Relaxed structures: SnGe2C

In SnGe2C, every Sn atom was replaced by Si or Pb. Each began in the structure of SnGe2C, and the atoms and the lattice relaxed within its symmetry.

SnGe2C (P3m1), unstable to distortion according to a learned potential, relaxed in rev-vdW-DF2 (VASP):
{"group": "P3m1", "cell": {"a": 3.201, "c": 8.724}, "sites": [["C", "1a", 0, 0, 0.9374], ["Ge", "1a", 0, 0, 0.7092], ["Ge", "1b", "1/3", "2/3", 0.0168], ["Sn", "1b", "1/3", "2/3", 0.3366]]}

SnGe2C (P3m1), unstable to distortion according to a learned potential, relaxed in r2SCAN+rVV10 (VASP):
{"group": "P3m1", "cell": {"a": 3.174, "c": 8.805}, "sites": [["C", "1a", 0, 0, 0.9386], ["Ge", "1a", 0, 0, 0.7143], ["Ge", "1b", "1/3", "2/3", 0.0172], ["Sn", "1b", "1/3", "2/3", 0.3299]]}

SnGe2C (P3m1), unstable to distortion according to a learned potential, relaxed in vdW-DF (SIESTA):
{"group": "P3m1", "cell": {"a": 3.297, "c": 9.35}, "sites": [["C", "1a", 0, 0, 0.9402], ["Ge", "1a", 0, 0, 0.7226], ["Ge", "1b", "1/3", "2/3", 0.0157], ["Sn", "1b", "1/3", "2/3", 0.3215]]}

SiGe2C (P3m1), unstable to distortion according to a learned potential, relaxed in rev-vdW-DF2 (VASP):
{"group": "P3m1", "cell": {"a": 3.123, "c": 7.836}, "sites": [["C", "1a", 0, 0, 0.9393], ["Ge", "1a", 0, 0, 0.682], ["Ge", "1b", "1/3", "2/3", 0.0291], ["Si", "1b", "1/3", "2/3", 0.3496]]}

SiGe2C (P3m1), unstable to distortion according to a learned potential, relaxed in r2SCAN+rVV10 (VASP):
{"group": "P3m1", "cell": {"a": 3.096, "c": 7.778}, "sites": [["C", "1a", 0, 0, 0.939], ["Ge", "1a", 0, 0, 0.6823], ["Ge", "1b", "1/3", "2/3", 0.0295], ["Si", "1b", "1/3", "2/3", 0.3491]]}

SiGe2C (P3m1), unstable to distortion according to a learned potential, relaxed in vdW-DF (SIESTA) (doubtful: it relaxed to a cell whose proportions differ from the given one's by over 8%):
{"group": "P3m1", "cell": {"a": 3.198, "c": 8.98}, "sites": [["C", "1a", 0, 0, 0.9447], ["Ge", "1a", 0, 0, 0.7188], ["Ge", "1b", "1/3", "2/3", 0.0265], ["Si", "1b", "1/3", "2/3", 0.31]]}

PbGe2C (P3m1), unstable to distortion according to a learned potential, relaxed in rev-vdW-DF2 (VASP):
{"group": "P3m1", "cell": {"a": 3.243, "c": 8.841}, "sites": [["C", "1a", 0, 0, 0.9356], ["Ge", "1a", 0, 0, 0.711], ["Ge", "1b", "1/3", "2/3", 0.0129], ["Pb", "1b", "1/3", "2/3", 0.3405]]}

PbGe2C (P3m1), unstable to distortion according to a learned potential, relaxed in r2SCAN+rVV10 (VASP):
{"group": "P3m1", "cell": {"a": 3.214, "c": 8.939}, "sites": [["C", "1a", 0, 0, 0.9369], ["Ge", "1a", 0, 0, 0.7168], ["Ge", "1b", "1/3", "2/3", 0.0135], ["Pb", "1b", "1/3", "2/3", 0.3328]]}

PbGe2C (P3m1), unstable to distortion according to a learned potential, relaxed in vdW-DF (SIESTA):
{"group": "P3m1", "cell": {"a": 3.34, "c": 9.424}, "sites": [["C", "1a", 0, 0, 0.9378], ["Ge", "1a", 0, 0, 0.7227], ["Ge", "1b", "1/3", "2/3", 0.0123], ["Pb", "1b", "1/3", "2/3", 0.3271]]}
